Relaxed structures: Sc4AgCu

In Sc4AgCu, one Cu atom in 4 was replaced by Cd, Pt or Au. All runs used one cell of 24 atoms, in which the atoms and the lattice relaxed.

Sc4AgCu (P4/mmm), spin-polarized, relaxed in r2SCAN:
{"group": "P4/mmm", "cell": {"a": 3.334, "c": 11.124}, "sites": [["Ag", "1d", 0.5, 0.5, 0.5], ["Cu", "1a", 0, 0, 0], ["Sc", "2g", 0, 0, 0.3414], ["Sc", "2h", 0.5, 0.5, 0.1405]]}

Sc4AgCu (P4/mmm), spin-polarized, relaxed in PBEsol:
{"group": "P4/mmm", "cell": {"a": 3.234, "c": 11.515}, "sites": [["Ag", "1d", 0.5, 0.5, 0.5], ["Cu", "1a", 0, 0, 0], ["Sc", "2g", 0, 0, 0.3413], ["Sc", "2h", 0.5, 0.5, 0.1378]]}

Sc4AgCu (P4/mmm), spin-polarized, relaxed in HSE06:
{"group": "P4/mmm", "cell": {"a": 3.306, "c": 11.566}, "sites": [["Ag", "1d", 0.5, 0.5, 0.5], ["Cu", "1a", 0, 0, 0], ["Sc", "2g", 0, 0, 0.3412], ["Sc", "2h", 0.5, 0.5, 0.1415]]}

Cd substituting for Cu in Sc4AgCu (P4/mmm), 1 in 4, spin-polarized, relaxed in r2SCAN:
{"group": "I4/mmm", "cell": {"a": 6.765, "c": 22.058}, "sites": [["Ag", "8f", 0.25, 0.25, 0.25], ["Cd", "2a", 0, 0, 0], ["Cu", "2b", 0, 0, 0.5], ["Cu", "4c", 0, 0.5, 0], ["Sc", "4e", 0, 0, 0.1695], ["Sc", "4e", 0, 0, 0.3264], ["Sc", "8g", 0, 0.5, 0.1718], ["Sc", "16m", 0.2414, 0.2414, 0.4272]]}

Cd substituting for Cu in Sc4AgCu (P4/mmm), 1 in 4, spin-polarized, relaxed in PBEsol:
{"group": "I4/mmm", "cell": {"a": 6.552, "c": 22.926}, "sites": [["Ag", "8f", 0.25, 0.25, 0.25], ["Cd", "2a", 0, 0, 0], ["Cu", "2b", 0, 0, 0.5], ["Cu", "4c", 0, 0.5, 0], ["Sc", "4e", 0, 0, 0.1707], ["Sc", "4e", 0, 0, 0.327], ["Sc", "8g", 0, 0.5, 0.1722], ["Sc", "16m", 0.2413, 0.2413, 0.428]]}

Cd substituting for Cu in Sc4AgCu (P4/mmm), 1 in 4, spin-polarized, relaxed in HSE06:
{"group": "I4/mmm", "cell": {"a": 6.687, "c": 23.019}, "sites": [["Ag", "8f", 0.25, 0.25, 0.25], ["Cd", "2a", 0, 0, 0], ["Cu", "2b", 0, 0, 0.5], ["Cu", "4c", 0, 0.5, 0], ["Sc", "4e", 0, 0, 0.1696], ["Sc", "4e", 0, 0, 0.3272], ["Sc", "8g", 0, 0.5, 0.1715], ["Sc", "16m", 0.2426, 0.2426, 0.4264]]}

Pt substituting for Cu in Sc4AgCu (P4/mmm), 1 in 4, spin-polarized, relaxed in r2SCAN:
{"group": "I4/mmm", "cell": {"a": 6.69, "c": 22.122}, "sites": [["Ag", "8f", 0.25, 0.25, 0.25], ["Cu", "2b", 0, 0, 0.5], ["Cu", "4c", 0, 0.5, 0], ["Pt", "2a", 0, 0, 0], ["Sc", "4e", 0, 0, 0.1703], ["Sc", "4e", 0, 0, 0.3289], ["Sc", "8g", 0, 0.5, 0.1706], ["Sc", "16m", 0.2498, 0.2498, 0.0702]]}

Pt substituting for Cu in Sc4AgCu (P4/mmm), 1 in 4, spin-polarized, relaxed in PBEsol:
{"group": "I4/mmm", "cell": {"a": 6.491, "c": 22.936}, "sites": [["Ag", "8f", 0.25, 0.25, 0.25], ["Cu", "2b", 0, 0, 0.5], ["Cu", "4c", 0, 0.5, 0], ["Pt", "2a", 0, 0, 0], ["Sc", "4e", 0, 0, 0.1703], ["Sc", "4e", 0, 0, 0.3288], ["Sc", "8g", 0, 0.5, 0.1703], ["Sc", "16m", 0.2497, 0.2497, 0.4311]]}

Pt substituting for Cu in Sc4AgCu (P4/mmm), 1 in 4, spin-polarized, relaxed in HSE06:
{"group": "I4/mmm", "cell": {"a": 6.646, "c": 22.871}, "sites": [["Ag", "8f", 0.25, 0.25, 0.25], ["Cu", "2b", 0, 0, 0.5], ["Cu", "4c", 0, 0.5, 0], ["Pt", "2a", 0, 0, 0], ["Sc", "4e", 0, 0, 0.1702], ["Sc", "4e", 0, 0, 0.3292], ["Sc", "8g", 0, 0.5, 0.1703], ["Sc", "16m", 0.2485, 0.2485, 0.0701]]}

Au substituting for Cu in Sc4AgCu (P4/mmm), 1 in 4, spin-polarized, relaxed in r2SCAN:
{"group": "I4/mmm", "cell": {"a": 6.713, "c": 22.145}, "sites": [["Ag", "8f", 0.25, 0.25, 0.25], ["Au", "2a", 0, 0, 0], ["Cu", "2b", 0, 0, 0.5], ["Cu", "4c", 0, 0.5, 0], ["Sc", "4e", 0, 0, 0.17], ["Sc", "4e", 0, 0, 0.3278], ["Sc", "8g", 0, 0.5, 0.171], ["Sc", "16m", 0.2459, 0.2459, 0.4286]]}

Au substituting for Cu in Sc4AgCu (P4/mmm), 1 in 4, spin-polarized, relaxed in PBEsol:
{"group": "I4/mmm", "cell": {"a": 6.514, "c": 22.948}, "sites": [["Ag", "8f", 0.25, 0.25, 0.25], ["Au", "2a", 0, 0, 0], ["Cu", "2b", 0, 0, 0.5], ["Cu", "4c", 0, 0.5, 0], ["Sc", "4e", 0, 0, 0.1708], ["Sc", "4e", 0, 0, 0.3283], ["Sc", "8g", 0, 0.5, 0.1709], ["Sc", "16m", 0.2456, 0.2456, 0.4295]]}

Au substituting for Cu in Sc4AgCu (P4/mmm), 1 in 4, spin-polarized, relaxed in HSE06:
{"group": "I4/mmm", "cell": {"a": 6.648, "c": 23.065}, "sites": [["Ag", "8f", 0.25, 0.25, 0.25], ["Au", "2a", 0, 0, 0], ["Cu", "2b", 0, 0, 0.5], ["Cu", "4c", 0, 0.5, 0], ["Sc", "4e", 0, 0, 0.1705], ["Sc", "4e", 0, 0, 0.3282], ["Sc", "8g", 0, 0.5, 0.171], ["Sc", "16m", 0.2469, 0.2469, 0.4284]]}
